Relaxed structures: HgZnSe2

The amount of Ga in strained HgZnSe2 was varied, by putting it in place of one Hg atom in cells of 28 and 16 atoms. In each cell the atoms and the lattice normal to the strained plane relaxed.

Ga substituting for Hg in HgZnSe2 (R3m), under -1% of biaxial strain in the (0001) plane ({111} on the underlying cubic axes), 14.3% Ga, relaxed in PBEsol (VASP):
{"group": "R3", "cell": {"a": 10.868, "c": 20.648}, "sites": [["Ga", "3a", 0, 0, 0.0749], ["Hg", "9b", 0.052, 0.2368, 0.7317], ["Hg", "9b", 0.1376, 0.7104, 0.0683], ["Se", "3a", 0, 0, 0.453], ["Se", "3a", 0, 0, 0.9533], ["Se", "9b", 0.0437, 0.2251, 0.1175], ["Se", "9b", 0.0441, 0.2377, 0.6049], ["Se", "9b", 0.1422, 0.7145, 0.9407], ["Se", "9b", 0.1492, 0.718, 0.457], ["Zn", "3a", 0, 0, 0.5704], ["Zn", "9b", 0.0468, 0.2336, 0.2376], ["Zn", "9b", 0.1452, 0.715, 0.575]]}

Ga substituting for Hg in HgZnSe2 (R3m), under -1% of biaxial strain in the (0001) plane ({111} on the underlying cubic axes), 25% Ga, relaxed in PBEsol (VASP) (doubtful):
{"group": "R3m", "cell": {"a": 8.215, "c": 20.702}, "sites": [["Ga", "3a", 0, 0, 0.4983], ["Hg", "9b", 0.1684, 0.3368, 0.8384], ["Se", "3a", 0, 0, 0.1156], ["Se", "3a", 0, 0, 0.6243], ["Se", "9b", 0.0001, 0.5, 0.6316], ["Se", "9b", 0.0122, 0.5061, 0.1185], ["Zn", "3a", 0, 0, 0.9987], ["Zn", "9b", 0.1673, 0.3347, 0.3326]]}
